Relaxed structures: CoNiB2

Films of CoNiB2 with (010) faces were cut to different thicknesses. Each has the bulk's composition, and bare surfaces. Indices refer to the conventional cell of the ordered crystal (Amm2). The in-plane lattice was held at the bulk's, and all atoms relaxed.

The (010) surface of CoNiB2 (Amm2), 4.3 Å film, relaxed in PBEsol (VASP):
12
Lattice="7.2168 0 0 0 2.9772 0 0 0 15.8693" pbc="T T F"
B 6.725 1.489 6.537
B 0.477 0 6.578
Ni 2.532 0 6.618
Co 4.694 1.489 6.642
B 4.179 0 7.935
Ni 6.182 0 7.935
Co 1.024 1.489 7.935
B 3.059 1.489 7.935
Co 4.694 1.489 9.228
B 0.477 0 9.292
Ni 2.532 0 9.251
B 6.725 1.489 9.333

The (010) surface of CoNiB2 (Amm2), 5.7 Å film, relaxed in PBEsol (VASP):
16
Lattice="7.2168 0 0 0 2.9772 0 0 0 17.304" pbc="T T F"
B 0.443 0 6.613
Ni 2.494 0 6.59
Co 4.749 1.489 6.63
B 6.747 1.489 6.565
B 4.168 0 7.802
B 3.079 1.489 7.816
Co 0.992 1.489 7.935
Ni 6.196 0 8.039
Ni 2.588 0 9.265
Co 4.6 1.489 9.369
B 0.559 0 9.502
B 6.687 1.489 9.488
B 4.052 0 10.691
Ni 6.103 0 10.714
Co 1.141 1.489 10.674
B 3.138 1.489 10.739

The (010) surface of CoNiB2 (Amm2), 7.2 Å film, relaxed in PBEsol (VASP):
20
Lattice="7.2168 0 0 0 2.9772 0 0 0 18.7386" pbc="T T F"
B 6.744 1.489 6.529
B 0.45 0 6.573
Ni 2.516 0 6.617
Co 4.726 1.489 6.648
B 4.161 0 7.857
Co 1.011 1.489 7.911
B 3.079 1.489 7.865
Ni 6.188 0 8.003
B 0.55 0 9.369
Ni 2.573 0 9.369
Co 4.585 1.489 9.369
B 6.711 1.489 9.369
Ni 6.188 0 10.736
Co 1.011 1.489 10.828
B 4.161 0 10.882
B 3.079 1.489 10.874
Ni 2.516 0 12.122
Co 4.726 1.489 12.09
B 0.45 0 12.165
B 6.744 1.489 12.209

The (010) surface of CoNiB2 (Amm2), 8.6 Å film, relaxed in PBEsol (VASP):
24
Lattice="7.2168 0 0 0 2.9772 0 0 0 20.1733" pbc="T T F"
B 6.748 1.489 6.541
B 0.444 0 6.588
Ni 2.504 0 6.606
Co 4.739 1.489 6.643
B 4.162 0 7.829
B 3.076 1.489 7.84
Co 1.004 1.489 7.923
Ni 6.191 0 8.028
Ni 2.568 0 9.339
B 0.535 0 9.413
Co 4.616 1.489 9.355
B 6.713 1.489 9.403
B 4.144 0 10.76
Ni 6.176 0 10.835
Co 1.007 1.489 10.819
B 3.105 1.489 10.77
Ni 2.583 0 12.146
B 0.554 0 12.345
Co 4.613 1.489 12.251
B 6.685 1.489 12.333
Co 1.131 1.489 13.53
B 4.052 0 13.585
Ni 6.112 0 13.568
B 3.139 1.489 13.632
